Crystal record: InAl4NSb4 (R3m)

InAl4NSb4 was built from InAl4NP4 (R3m; itself made from AlP by substitution) by replacing P by Sb.

Method
VASP relaxed the cell in r2SCAN, with PBE PAW potentials (N, Al, In_d, Sb), a 520 eV cutoff, Gaussian smearing of 0.1 eV. A copy was also relaxed with PBEsol (VASP) and the machine-learned potential PET-OMat-S.

Computing times, on virtual CPUs of a shared Intel Xeon server
Method | k-points | One run
r2SCAN (VASP) | 9×9×9 | 3.8 min on 6 CPUs
PBEsol (VASP) | 9×9×9 | 3.4 min on 4 CPUs
mTASK (VASP) | 9×9×9 | 20 min on 4 CPUs
HSE06 (VASP) | 5×5×5 | 36 min on 16 CPUs
PET-OMat-S | n/a | under 1 s on 1 CPU
One run is the wall time to compute the 10-atom cell from scratch, at fixed geometry with those k-points, plus any analysis of its bands, orbitals and charges, which differs between methods.

A machine-learned potential finds that this structure, once disturbed, distorts and gains at least 217 meV per atom. The density of states is a broadened average over interpolated bands, and can be 20% or more from the value at the Fermi level itself.

Structure
The crystal is trigonal, R3m (No. 160, hexagonal axes), with a = 4.214 Å, c = 51.822 Å. Its sites are N 3a (0, 0, 0.5517); Al 3a (0, 0, 0.9924), 3a (0, 0, 0.8075), 3a (0, 0, 0.2107), 3a (0, 0, 0.5875); Sb 3a (0, 0, 0.3447), 3a (0, 0, 0.7562), 3a (0, 0, 0.1593), 3a (0, 0, 0.9413); In 3a (0, 0, 0.3985).

Properties
Property | Method and value
Formation energy (eV/atom) | r2SCAN gives −0.071, PBEsol gives 0.038, PET-OMat-S gives 0.017
Volume per atom (Å³) | r2SCAN gives 26.56, PBEsol gives 26.25, PET-OMat-S gives 27.14
Density of states at E_F (states/eV per atom) | r2SCAN gives 0.11, PBEsol gives 0.15

It has no band gap in r2SCAN.

Stability
At 0 K, PET-OMat-S finds it unstable, with imaginary vibration at the zone centre (down to 174i cm⁻¹).